Relaxed structures: Ge5C7

Biaxial strain was applied to Ge5C7 in the (001) plane. Positive strain is tensile. The atoms and the rest of the lattice relaxed, so that the only stress is the imposed one.

Ge5C7 (Cm), relaxed in r2SCAN (VASP):
{"group": "Cm", "cell": {"a": 10.438, "b": 3.001, "c": 9.319, "beta": 113.28}, "sites": [["C", "2a", 0.0463, 0.5, 0.6832], ["C", "2a", 0.1564, 0.5, 0.8587], ["C", "2a", 0.1745, 0, 0.4444], ["C", "2a", 0.1768, 0, 0.971], ["C", "2a", 0.3021, 0.5, 0.2211], ["C", "2a", 0.3198, 0, 0.138], ["C", "2a", 0.4716, 0, 0.1351], ["Ge", "2a", 0.0101, 0, 0.0271], ["Ge", "2a", 0.0263, 0, 0.5297], ["Ge", "2a", 0.1566, 0.5, 0.3116], ["Ge", "2a", 0.3157, 0.5, 0.8045], ["Ge", "2a", 0.3437, 0, 0.6257]]}

Ge5C7 (Cm), relaxed in PBEsol (GPAW):
{"group": "Cm", "cell": {"a": 10.433, "b": 2.964, "c": 9.372, "beta": 112.72}, "sites": [["C", "2a", 0.0553, 0.5, 0.694], ["C", "2a", 0.1586, 0.5, 0.865], ["C", "2a", 0.1735, 0, 0.4441], ["C", "2a", 0.178, 0, 0.9708], ["C", "2a", 0.2941, 0.5, 0.2116], ["C", "2a", 0.3155, 0, 0.1354], ["C", "2a", 0.4666, 0, 0.1345], ["Ge", "2a", 0.0092, 0, 0.0261], ["Ge", "2a", 0.0328, 0, 0.5397], ["Ge", "2a", 0.1528, 0.5, 0.3083], ["Ge", "2a", 0.3162, 0.5, 0.802], ["Ge", "2a", 0.3473, 0, 0.6184]]}

Ge5C7 (Cm), relaxed in LDA (CP2K):
{"group": "Cm", "cell": {"a": 10.288, "b": 2.946, "c": 9.18, "beta": 113.33}, "sites": [["C", "2a", 0.0465, 0.5, 0.6837], ["C", "2a", 0.1563, 0.5, 0.8598], ["C", "2a", 0.1746, 0, 0.4443], ["C", "2a", 0.1765, 0, 0.9699], ["C", "2a", 0.3018, 0.5, 0.2201], ["C", "2a", 0.3197, 0, 0.1391], ["C", "2a", 0.4716, 0, 0.1353], ["Ge", "2a", 0.0097, 0, 0.0266], ["Ge", "2a", 0.0266, 0, 0.5297], ["Ge", "2a", 0.1572, 0.5, 0.3114], ["Ge", "2a", 0.3158, 0.5, 0.8046], ["Ge", "2a", 0.3437, 0, 0.6254]]}

Ge5C7 (Cm), -1.2% biaxial strain in the (001) plane, relaxed in r2SCAN (VASP):
{"group": "Cm", "cell": {"a": 10.312, "b": 2.965, "c": 9.369, "beta": 112.78}, "sites": [["C", "2a", 0.0489, 0.5, 0.6864], ["C", "2a", 0.1571, 0.5, 0.8604], ["C", "2a", 0.1739, 0, 0.4444], ["C", "2a", 0.1767, 0, 0.97], ["C", "2a", 0.2991, 0.5, 0.2173], ["C", "2a", 0.3186, 0, 0.1371], ["C", "2a", 0.4713, 0, 0.1352], ["Ge", "2a", 0.01, 0, 0.0269], ["Ge", "2a", 0.0277, 0, 0.5336], ["Ge", "2a", 0.1557, 0.5, 0.3112], ["Ge", "2a", 0.3172, 0.5, 0.8044], ["Ge", "2a", 0.3437, 0, 0.6232]]}

Ge5C7 (Cm), -1.2% biaxial strain in the (001) plane, relaxed in LDA (CP2K):
{"group": "Cm", "cell": {"a": 10.164, "b": 2.91, "c": 9.232, "beta": 112.91}, "sites": [["C", "2a", 0.0282, 0.5, 0.8643], ["C", "2a", 0.1812, 0.5, 0.8618], ["C", "2a", 0.2007, 0, 0.7831], ["C", "2a", 0.3237, 0.5, 0.0311], ["C", "2a", 0.3257, 0.5, 0.5556], ["C", "2a", 0.3433, 0, 0.139], ["C", "2a", 0.4516, 0, 0.3139], ["Ge", "2a", 0.1565, 0.5, 0.3761], ["Ge", "2a", 0.1829, 0, 0.1952], ["Ge", "2a", 0.3433, 0, 0.6887], ["Ge", "2a", 0.4727, 0.5, 0.4677], ["Ge", "2a", 0.4902, 0.5, 0.9735]]}

Ge5C7 (Cm), -2.4% biaxial strain in the (001) plane, relaxed in r2SCAN (VASP):
{"group": "Cm", "cell": {"a": 10.187, "b": 2.929, "c": 9.426, "beta": 112.19}, "sites": [["C", "2a", 0.0293, 0.5, 0.8647], ["C", "2a", 0.1832, 0.5, 0.8641], ["C", "2a", 0.2046, 0, 0.7869], ["C", "2a", 0.3232, 0.5, 0.0309], ["C", "2a", 0.327, 0.5, 0.5557], ["C", "2a", 0.3418, 0, 0.1376], ["C", "2a", 0.4477, 0, 0.3095], ["Ge", "2a", 0.1558, 0.5, 0.3803], ["Ge", "2a", 0.181, 0, 0.196], ["Ge", "2a", 0.3458, 0, 0.6894], ["Ge", "2a", 0.4703, 0.5, 0.4614], ["Ge", "2a", 0.4903, 0.5, 0.9735]]}

Ge5C7 (Cm), -2.4% biaxial strain in the (001) plane, relaxed in LDA (CP2K):
{"group": "Cm", "cell": {"a": 10.04, "b": 2.875, "c": 9.288, "beta": 112.46}, "sites": [["C", "2a", 0.0283, 0.5, 0.8641], ["C", "2a", 0.1825, 0.5, 0.8628], ["C", "2a", 0.2033, 0, 0.7865], ["C", "2a", 0.3237, 0.5, 0.0321], ["C", "2a", 0.3262, 0.5, 0.5555], ["C", "2a", 0.3428, 0, 0.1376], ["C", "2a", 0.4495, 0, 0.3109], ["Ge", "2a", 0.1565, 0.5, 0.3784], ["Ge", "2a", 0.1814, 0, 0.1951], ["Ge", "2a", 0.3441, 0, 0.6889], ["Ge", "2a", 0.4715, 0.5, 0.4644], ["Ge", "2a", 0.4902, 0.5, 0.9736]]}

Ge5C7 (Cm), -3.6% biaxial strain in the (001) plane, other dimensions held, relaxed in r2SCAN (VASP):
{"group": "Cm", "cell": {"a": 10.062, "b": 2.893, "c": 9.267, "beta": 112.54}, "sites": [["C", "2a", 0.0505, 0.5, 0.6883], ["C", "2a", 0.1577, 0.5, 0.8634], ["C", "2a", 0.1714, 0, 0.4436], ["C", "2a", 0.1776, 0, 0.9702], ["C", "2a", 0.3006, 0.5, 0.2186], ["C", "2a", 0.3192, 0, 0.1386], ["C", "2a", 0.4717, 0, 0.1355], ["Ge", "2a", 0.0102, 0, 0.0258], ["Ge", "2a", 0.0253, 0, 0.5327], ["Ge", "2a", 0.1554, 0.5, 0.3103], ["Ge", "2a", 0.3174, 0.5, 0.8033], ["Ge", "2a", 0.3429, 0, 0.6197]]}

Ge5C7 (Cm), -3.6% biaxial strain in the (001) plane, other dimensions held, relaxed in PBEsol (GPAW):
{"group": "Cm", "cell": {"a": 10.058, "b": 2.857, "c": 9.323, "beta": 111.98}, "sites": [["C", "2a", 0.0598, 0.5, 0.7008], ["C", "2a", 0.1599, 0.5, 0.8706], ["C", "2a", 0.1703, 0, 0.4431], ["C", "2a", 0.1796, 0, 0.971], ["C", "2a", 0.2929, 0.5, 0.2102], ["C", "2a", 0.3141, 0, 0.136], ["C", "2a", 0.4661, 0, 0.135], ["Ge", "2a", 0.009, 0, 0.0247], ["Ge", "2a", 0.0322, 0, 0.5422], ["Ge", "2a", 0.1509, 0.5, 0.3064], ["Ge", "2a", 0.3176, 0.5, 0.8001], ["Ge", "2a", 0.3478, 0, 0.6097]]}

Ge5C7 (Cm), -3.6% biaxial strain in the (001) plane, other dimensions held, relaxed in LDA (CP2K):
{"group": "Cm", "cell": {"a": 9.917, "b": 2.839, "c": 9.131, "beta": 112.59}, "sites": [["C", "2a", 0.0491, 0.5, 0.6873], ["C", "2a", 0.1568, 0.5, 0.8632], ["C", "2a", 0.1723, 0, 0.4439], ["C", "2a", 0.1772, 0, 0.969], ["C", "2a", 0.3011, 0.5, 0.2185], ["C", "2a", 0.3194, 0, 0.1396], ["C", "2a", 0.4726, 0, 0.1361], ["Ge", "2a", 0.0102, 0, 0.0256], ["Ge", "2a", 0.0247, 0, 0.5308], ["Ge", "2a", 0.1565, 0.5, 0.3106], ["Ge", "2a", 0.3175, 0.5, 0.8042], ["Ge", "2a", 0.3424, 0, 0.6212]]}
